Cubic TaVRuAl from first principles

The starting structure is a calculated one from the Alexandria database (agm001312886).

Method
VASP relaxed the cell in r2SCAN, with PBE PAW potentials (Al, V_sv, Ru_pv, Ta_pv), a 500 eV cutoff, Gaussian smearing of 0.1 eV. That geometry also served for PBEsol+SOC (VASP). A copy was also relaxed with PBEsol (Quantum ESPRESSO).

Computing times, on virtual CPUs of a shared Intel Xeon server
Method | k-points | One run
r2SCAN (VASP) | 11×11×11 | not given
r2SCAN (GPAW) | 11×11×11 | 1.7 min on 8 CPUs
PBEsol (Quantum ESPRESSO) | 11×11×11 | not given
PBEsol+SOC (VASP) | 11×11×11 | not given
v2-sregTM (VASP) | 11×11×11 | not given
r2SCAN (VASP, second run) | 11×11×11 | not given
PBEsol+DMFT (w2dynamics) | 10×10×10 | not given
One run is the wall time to compute the 4-atom cell from scratch, at fixed geometry with those k-points, plus any analysis of its bands, orbitals and charges, which differs between methods. DMFT's k-points and times are for primitive cells, which can have fewer atoms, and one run covers its bands and all the iterations of its loop.

r2SCAN tends to overstate a metal's moments. The density of states is a broadened average over interpolated bands, and can be 20% or more from the value at the Fermi level itself. Bulk TaVRuAl was computed with parallel spins. At its relaxed geometry under PBEsol, the lower of two antiparallel starts ends about 15 meV per magnetic atom higher, and no other order was tried.

Structure
{"space_group": "F-43m (No. 216)", "abc_angstrom": [6.221, 6.221, 6.221], "angles": [90, 90, 90], "sites": [["Al", "4b", 0, 0, 0.5], ["V", "4c", 0.25, 0.25, 0.25], ["Ru", "4d", 0.25, 0.25, 0.75], ["Ta", "4a", 0, 0, 0]]}

Properties
Formation energy (eV/atom): r2SCAN gives −0.563, PBEsol gives −0.359
Spin moment per atom (μB): r2SCAN gives 0.75, PBEsol gives 0.71, PBEsol+SOC gives 0.71
Volume per atom (Å³): r2SCAN gives 15.05, PBEsol gives 14.71
Density of states at E_F (states/eV per atom): r2SCAN gives 0.07, PBEsol gives 0.37, PBEsol+SOC gives 0.36

It has no band gap in r2SCAN, and the states at the Fermi level are mainly V d and Ta d. LDA in the program GPAW disagrees on the density of states at E_F, giving 0.64 states/eV per atom. Dynamical mean-field theory (PBEsol+DMFT in w2dynamics; U = 4.7 eV and J = 0.62 eV on Ru d; U = 4.9 eV and J = 0.64 eV on V d) describes the paramagnet at 600 K. Such results depend on U and J, and a gap is typically 0.6 eV off. The paramagnet is an insulator, whose states are 75% V and Ru d just below the gap and 73% just above. It has a gap of about 0.4 eV and unscreened d moments of up to 2.4 μB.

Stability
At 0 K, the machine-learned potential PET-OMat-S finds no imaginary vibration in a supercell of 32 atoms.